Crystal record: H2Sb2ZrO6 (P-3m1)

The starting structure is that of H2P2ZrO6 (P-3m1), with P replaced by Sb.

Method
The geometry is from PBE+D3(BJ) (GPAW, 800 eV cutoff) under symmetry constraints. Single-point runs followed with the hybrid HSE06 (VASP). Values from the machine-learned potential MACE-MPA-0+D3(BJ) follow a separate relaxation.

Computing times, on virtual CPUs of a shared server
Method | k-points | One run
PBE+D3(BJ) (GPAW) | 5×5×5 | 3.2 min on 2 CPUs
MS2 (VASP) | 5×5×5 | not given
HSE06 (VASP) | 3×3×3 | not given
MACE-MPA-0+D3(BJ) | n/a | under 1 s on 1 CPU
One run is the wall time to compute the 11-atom cell from scratch, at fixed geometry with those k-points, plus any analysis of its bands, orbitals and charges, which differs between methods.

A machine-learned potential finds that this structure, once disturbed, distorts and gains at least 107 meV per atom. The HSE06 k-mesh misses a band edge, which was reached by a step of 0.13 eV along the PBE+D3(BJ) bands.

Properties
Property | Method and value
Band gap (eV) | PBE+D3(BJ) gives 3.12, HSE06 gives 4.85
Formation energy (eV/atom) | PBE+D3(BJ) gives −1.389, MACE-MPA-0+D3(BJ) gives −1.465
Volume per atom (Å³) | PBE+D3(BJ) gives 15.21, MACE-MPA-0+D3(BJ) gives 15.07
Harmonic-mean electron mass (m_e) | PBE+D3(BJ) gives 0.641

In PBE+D3(BJ) the gap is indirect; the valence edge is mainly O p; the conduction edge is mainly Sb s and O p.

Stability
At 0 K, MACE-MPA-0+D3(BJ) finds it unstable, with imaginary vibration at the zone centre (down to 88i cm⁻¹).

Structure
data_H2Sb2ZrO6
_symmetry_space_group_name_H-M 'P-3m1'
_symmetry_Int_Tables_number 164
_cell_length_a 5.991
_cell_length_b 5.991
_cell_length_c 5.381
_cell_angle_alpha 90
_cell_angle_beta 90
_cell_angle_gamma 120
loop_
_atom_site_label
_atom_site_fract_x
_atom_site_fract_y
_atom_site_fract_z
H1 0.6667 0.3333 0.3527
O1 0.163 0.3259 0.2226
Zr1 0 0 0
Sb1 0.3333 0.6667 0.3321